Relaxed structures: Nb2SSe3

One point defect at a time was put into Nb2SSe3: Se vacancy (site 1 of 3); Se vacancy (site 3 of 3); Nb vacancy (next to 3 S and 3 Se). The perfect cell has 24 atoms. Its lattice was held, and the atoms relaxed.

A neutral Se vacancy (site 1 of 3) in Nb2SSe3 (P3m1), 24-atom cell, relaxed in PBE+D3(BJ) (GPAW):
{"group": "P3m1", "cell": {"a": 6.779, "c": 12.382}, "sites": [["Nb", "1a", 0, 0, 0.7416], ["Nb", "1c", "2/3", "1/3", 0.2562], ["Nb", "3d", 0.0101, 0.5051, 0.741], ["Nb", "3d", 0.1842, 0.3684, 0.2563], ["S", "1c", "2/3", "1/3", 0.6232], ["S", "3d", 0.1651, 0.3302, 0.6191], ["Se", "1a", 0, 0, 0.36], ["Se", "1c", "2/3", "1/3", 0.8759], ["Se", "3d", 0.1662, 0.3324, 0.8807], ["Se", "3d", 0.5005, 0.0009, 0.3967], ["Se", "3d", 0.5018, 0.0036, 0.1152]]}

A neutral Se vacancy (site 3 of 3) in Nb2SSe3 (P3m1), 24-atom cell, relaxed in PBE+D3(BJ) (GPAW):
{"group": "P3m1", "cell": {"a": 6.779, "c": 12.382}, "sites": [["Nb", "1a", 0, 0, 0.7399], ["Nb", "1c", "2/3", "1/3", 0.2519], ["Nb", "3d", 0.0326, 0.5163, 0.7393], ["Nb", "3d", 0.1687, 0.3373, 0.2518], ["S", "1c", "2/3", "1/3", 0.6553], ["S", "3d", 0.1667, 0.3333, 0.6137], ["Se", "1a", 0, 0, 0.1169], ["Se", "1a", 0, 0, 0.3866], ["Se", "3d", 0.1649, 0.3298, 0.8815], ["Se", "3d", 0.5003, 0.0006, 0.3886], ["Se", "3d", 0.5003, 0.0006, 0.1149]]}

A neutral Nb vacancy (next to 3 S and 3 Se) in Nb2SSe3 (P3m1), 24-atom cell, relaxed in PBE+D3(BJ) (GPAW):
{"group": "P3m1", "cell": {"a": 6.779, "c": 12.382}, "sites": [["Nb", "1c", "2/3", "1/3", 0.2538], ["Nb", "3d", 0.015, 0.5075, 0.7338], ["Nb", "3d", 0.1681, 0.3363, 0.2537], ["S", "1c", "2/3", "1/3", 0.6175], ["S", "3d", 0.163, 0.3261, 0.6234], ["Se", "1a", 0, 0, 0.1177], ["Se", "1a", 0, 0, 0.3891], ["Se", "1c", "2/3", "1/3", 0.8703], ["Se", "3d", 0.182, 0.3639, 0.8845], ["Se", "3d", 0.5002, 0.0004, 0.391], ["Se", "3d", 0.5008, 0.0016, 0.1172]]}
